Relaxed structures: CaAgGa3

In CaAgGa3, a fraction x of the Ga atoms was replaced by Al. Every composition used one cell of 10 atoms with 6 of these sites, and the atoms and the lattice relaxed.

CaAgGa3 (Fmm2), relaxed in r2SCAN (VASP) (doubtful: the k-mesh, or the interpolation on it, may be too coarse):
{"group": "Fmm2", "cell": {"a": 5.828, "b": 5.83, "c": 11.699}, "sites": [["Ag", "4a", 0, 0, 0.3886], ["Ca", "4a", 0, 0, 0.9986], ["Ga", "4a", 0, 0, 0.6072], ["Ga", "8b", 0.25, 0.25, 0.245]]}

CaAgGa3 (Fmm2), relaxed in PBEsol (GPAW) (doubtful: the k-mesh, or the interpolation on it, may be too coarse):
{"group": "Fmm2", "cell": {"a": 5.808, "b": 5.811, "c": 11.654}, "sites": [["Ag", "4a", 0, 0, 0.6119], ["Ca", "4a", 0, 0, 0.0016], ["Ga", "4a", 0, 0, 0.3948], ["Ga", "8b", 0.25, 0.25, 0.2537]]}

Ca2Ag2AlGa5 (Amm2), relaxed in PBEsol (GPAW) (doubtful: the k-mesh, or the interpolation on it, may be too coarse):
{"group": "Amm2", "cell": {"a": 5.829, "b": 5.83, "c": 11.664}, "sites": [["Ag", "2a", 0, 0, 0.3873], ["Ag", "2b", 0.5, 0, 0.891], ["Al", "2b", 0.5, 0, 0.1079], ["Ca", "2a", 0, 0, 0.9948], ["Ca", "2b", 0.5, 0, 0.4951], ["Ga", "2a", 0, 0, 0.6041], ["Ga", "8f", 0.249, 0.247, 0.7471]]}

Ca2Ag2Al3Ga3 (C2), relaxed in PBEsol (GPAW):
{"group": "C2", "cell": {"a": 5.786, "b": 11.751, "c": 5.789, "beta": 90.38}, "sites": [["Ag", "4c", 0.2494, 0.3629, 0.7505], ["Al", "2a", 0, 0.004, 0], ["Al", "2a", 0, 0.5028, 0], ["Al", "2b", 0, 0.5039, 0.5], ["Ca", "4c", 0.2495, 0.2496, 0.2508], ["Ga", "2b", 0, 0.0046, 0.5], ["Ga", "4c", 0.249, 0.6456, 0.2494]]}

Ca2Ag2Al5Ga (Amm2), relaxed in PBEsol (GPAW):
{"group": "Amm2", "cell": {"a": 5.829, "b": 5.829, "c": 11.747}, "sites": [["Ag", "2a", 0, 0, 0.6135], ["Ag", "2b", 0.5, 0, 0.1125], ["Al", "2b", 0.5, 0, 0.8953], ["Al", "8f", 0.2492, 0.2489, 0.2527], ["Ca", "2a", 0, 0, 0.0018], ["Ca", "2b", 0.5, 0, 0.5017], ["Ga", "2a", 0, 0, 0.3957]]}

CaAgAl3 (I4mm), relaxed in r2SCAN (VASP) (doubtful):
{"group": "I4mm", "cell": {"a": 4.162, "c": 11.8}, "sites": [["Ag", "2a", 0, 0, 0.6124], ["Al", "2a", 0, 0, 0.3939], ["Al", "4b", 0, 0.5, 0.2523], ["Ca", "2a", 0, 0, 0.0048]]}

CaAgAl3 (started in I4mm), relaxed in PBEsol (GPAW):
{"group": "Fmm2", "cell": {"a": 5.858, "b": 5.859, "c": 11.747}, "sites": [["Ag", "4a", 0, 0, 0.3875], ["Al", "4a", 0, 0, 0.6047], ["Al", "8b", 0.25, 0.25, 0.2482], ["Ca", "4a", 0, 0, 0.9957]]}
